Relaxed structures: C3H5AuClN

In C3H5AuClN, every Cl atom was replaced by F or I. Each began in the structure of C3H5AuClN, and the atoms and the lattice relaxed within its symmetry.

C3H5AuClN (P21/m), relaxed in HSE06+D3 (VASP):
{"group": "P2_1/m", "cell": {"a": 4.442, "b": 6.378, "c": 10.056, "beta": 93.78}, "sites": [["Au", "2e", 0.1421, 0.75, 0.0667], ["C", "2e", 0.3397, 0.75, 0.9024], ["C", "2e", 0.3769, 0.75, 0.5628], ["C", "2e", 0.3965, 0.25, 0.3177], ["Cl", "2e", 0.0854, 0.25, 0.738], ["H", "2e", 0.497, 0.75, 0.4717], ["H", "4f", 0.2345, 0.611, 0.5627], ["H", "4f", 0.2525, 0.1109, 0.3164], ["N", "2e", 0.4589, 0.75, 0.8038]]}

C3H5AuFN (P21/m), relaxed in rVV10 (our DFT code):
{"group": "P2_1/m", "cell": {"a": 4.239, "b": 5.901, "c": 9.294, "beta": 93.21}, "sites": [["Au", "2e", 0.0952, 0.75, 0.0978], ["C", "2e", 0.3114, 0.75, 0.9233], ["C", "2e", 0.359, 0.75, 0.5534], ["C", "2e", 0.4035, 0.25, 0.3167], ["F", "2e", 0.1246, 0.25, 0.7173], ["H", "2e", 0.4884, 0.75, 0.4544], ["H", "4f", 0.2099, 0.5984, 0.5549], ["H", "4f", 0.2514, 0.0987, 0.3153], ["N", "2e", 0.4405, 0.75, 0.816]]}

C3H5AuIN (P21/m), relaxed in rVV10 (our DFT code):
{"group": "P2_1/m", "cell": {"a": 4.601, "b": 6.745, "c": 10.341, "beta": 97.63}, "sites": [["Au", "2e", 0.1461, 0.75, 0.0519], ["C", "2e", 0.3569, 0.75, 0.8994], ["C", "2e", 0.3665, 0.25, 0.3034], ["C", "2e", 0.4141, 0.75, 0.5716], ["H", "2e", 0.4655, 0.25, 0.5132], ["H", "4f", 0.2251, 0.1176, 0.2972], ["H", "4f", 0.2744, 0.6177, 0.5664], ["I", "2e", 0.1286, 0.25, 0.7435], ["N", "2e", 0.4868, 0.75, 0.8102]]}

C3H5AuIN (P21/m), relaxed in r2SCAN+D3(BJ) (our DFT code):
{"group": "P2_1/m", "cell": {"a": 4.618, "b": 6.775, "c": 10.32, "beta": 97.57}, "sites": [["Au", "2e", 0.1494, 0.75, 0.0525], ["C", "2e", 0.3565, 0.75, 0.9017], ["C", "2e", 0.3724, 0.25, 0.3008], ["C", "2e", 0.41, 0.75, 0.575], ["H", "2e", 0.4713, 0.25, 0.5094], ["H", "4f", 0.2327, 0.1191, 0.295], ["H", "4f", 0.272, 0.6192, 0.5701], ["I", "2e", 0.124, 0.25, 0.747], ["N", "2e", 0.4832, 0.75, 0.8123]]}
